MnNiGaO4 (Imma)

The starting structure is that of ZnFeGaO4 (Imma), with Fe replaced by Ni, and Zn replaced by Mn.

Method
VASP relaxed the atoms and the lattice in PBE+U, with PBE PAW potentials (O, Mn_pv, Ni_pv, Ga_d), a 520 eV cutoff, Gaussian smearing of 0.05 eV, U = 3.9 eV on Mn d, U = 6.2 eV on Ni d and 5×5×5 k-points along the computed cell's own vectors. r2SCAN was run once at that geometry, with no U, from the same starting spins. The spins are collinear and spin–orbit coupling is left out, so no moment has an orbital part. An atom's moment is the part within a sphere round it, so the atoms' moments needn't add up to the cell's. In a test, such moments on V to Ni lay typically 0.2 to 0.4 μB from measured ordered moments. In a test, a search of spin orders like the one below ended with antiparallel spins for three in four known antiferromagnets, and with parallel ones for seven in eight ferromagnets.

Computing times, on virtual CPUs of a shared server
Method | k-points | Work | Runs | Total CPU time
PBE+U (VASP) | 5×5×5 | 1 cell of 14 atoms, relaxed | 14 | 4.1 h
r2SCAN (VASP) | 5×5×5 | 1 cell of 14 atoms, fixed geometry | 1 | 29 min
A total includes any relaxation, mostly from another method's geometry, and further runs for band edges, spin states, other properties or references, whose cells and meshes can differ.

In a metal, r2SCAN tends to overstate moments. The PBE+U formation energy is against the pure elements, each relaxed by the same method but with no U on Mn or Ni. It includes the fitted corrections of Wang et al. (2021) that the Materials Project uses: −0.687 eV for each O, −1.668 eV for each Mn and −2.541 eV for each Ni. In a test on known compounds, such values lay typically 0.05 eV per atom from measured enthalpies, and over 0.18 in one case of ten. It doesn't show whether the crystal is stable against other compounds.

Structure
The crystal is orthorhombic, Imma (No. 74), with a = 5.930 Å, b = 6.020 Å, c = 8.574 Å. These and the sites are of the conventional cell, and the computed one has 14 atoms.

Element | Site | Position | Spin moment in PBE+U (μB) | Spin moment in r2SCAN (μB)
O | 8i | 0.2346, 1/4, 0.5145 | −0.08 | 0.03
O | 8h | 0, 0.0239, 0.7399 | −0.01 | 0.06
Mn | 4e | 0, 1/4, 0.1235 | 4.28 | 4.11
Ni | 4b | 0, 0, 1/2 | 1.67 | 1.43
Ga | 4d | 1/4, 1/4, 3/4 | 0.03 | 0.03

Results
Net spin moment of the 14-atom cell: PBE+U gives 12.00 μB, r2SCAN gives 12.00 μB
Formation energy: PBE+U gives −1.796 eV/atom
Volume: PBE+U gives 10.93 Å³ per atom

In PBE+U the state given has parallel spins, and no gap or one of under 0.1 eV. Its spins started with sizes of 5 μB on Mn and 3 μB on Ni. The crystal was first relaxed from a start with parallel spins, and two other patterns of signs were then tried at that geometry. The first state is the one given. The nearest other had antiparallel spins that cancel, and lay 39 meV per atom of Mn or Ni above it. An order that wasn't tried may lie lower. The relaxation kept the symmetry of the atoms and their starting spins. Any distortions of under 0.02 Å were then averaged out.